Computed properties of Pt3PdS8 (R-3m)

The starting structure is a calculated one from the Alexandria database (agm006022280).

We optimised the atoms and lattice with plane-wave HSE06+D3 in VASP, keeping the symmetry. For comparison we relaxed it with r2SCAN+D3(BJ) (VASP) and the machine-learned potential PET-MAD-S 1.6+D3(BJ).

Computing times, on virtual CPUs of a shared Intel Xeon server
Method | k-points | One run
HSE06+D3 (VASP) | 3×3×3 | not given
r2SCAN+D3(BJ) (VASP) | 4×4×4 | not given
HLE17 (VASP) | 4×4×4 | not given
r2SCAN (GPAW) | 4×4×4 | 6 min on 2 CPUs
PET-MAD-S 1.6+D3(BJ) | n/a | under 1 s on 1 CPU
PBEsol+DMFT (w2dynamics) | 6×6×6 | not given
One run is the wall time to compute the 12-atom cell from scratch, at fixed geometry with those k-points, plus any analysis of its bands, orbitals and charges, which differs between methods. Semilocal runs correct the energies, forces and stresses of HSE06+D3 (VASP) for a coarse k-mesh, and a single run's time leaves them out. DMFT's k-points and times are for primitive cells, which can have fewer atoms, and one run covers its bands and all the iterations of its loop.

Spin-orbit coupling is left out of the properties listed below, though the crystal holds Pt. The formation energy's elemental references include the S8 molecule. HSE06+D3 (VASP): In tests on layered crystals, this functional mostly had a layer's own lattice within 1%, but put the layers 2 to 3% too far apart.

The crystal is trigonal (R-3m). Its primitive cell in extended XYZ format, in Å:
12
Lattice="6.077 -3.5086 0.0376 6.077 3.5086 0.0376 -4.0856 0 5.5122" pbc="T T T"
S 2.021 0 1.239
S 6.047 0 4.349
S -0.027 0 4.312
S 8.095 0 1.276
S 3.013 -1.752 4.33
S 5.055 1.752 1.258
S 5.055 -1.752 1.258
S 3.013 1.752 4.33
Pd 0 0 0
Pt 6.077 0 0.038
Pt 3.039 1.754 0.019
Pt 3.039 -1.754 0.019

At 0 K, PET-MAD-S 1.6+D3(BJ) finds no imaginary vibration in a supercell of 24 atoms.

Property | Method and value
Band gap (eV) | HSE06+D3 gives 1.11, r2SCAN+D3(BJ) gives 0.56
Formation energy (eV/atom) | r2SCAN+D3(BJ) gives −0.448, PET-MAD-S 1.6+D3(BJ) gives −0.489
Volume per atom (Å³) | HSE06+D3 gives 19.68, r2SCAN+D3(BJ) gives 19.61, PET-MAD-S 1.6+D3(BJ) gives 18.93
Bulk modulus (GPa) | PET-MAD-S 1.6+D3(BJ) gives 59

In HSE06+D3 the gap is indirect. Dynamical mean-field theory (PBEsol+DMFT in w2dynamics; U = 5.1 eV and J = 0.7 eV on Pd d; a static U of 3 eV on S p) describes the paramagnet at 600 K. Such results depend on U and J, and a gap is typically 0.6 eV off. The paramagnet is an insulator, whose states are 2% Pd d just below the gap and 29% just above. It has a gap of about 0.5 eV and no large unscreened d moment.